Relaxed structures: HfSiO4

In HfSiO4, every Hf atom was replaced by Zr, Nb or Sn. Each began in the structure of HfSiO4, and the atoms and the lattice relaxed within its symmetry.

NbSiO4 (Cmmm), relaxed in PBE:
{"group": "Cmmm", "cell": {"a": 6.472, "b": 6.579, "c": 2.785}, "sites": [["Nb", "2a", 0, 0, 0], ["O", "4g", 0.1834, 0.5, 0], ["O", "4j", 0, 0.2299, 0.5], ["Si", "2c", 0, 0.5, 0.5]]}
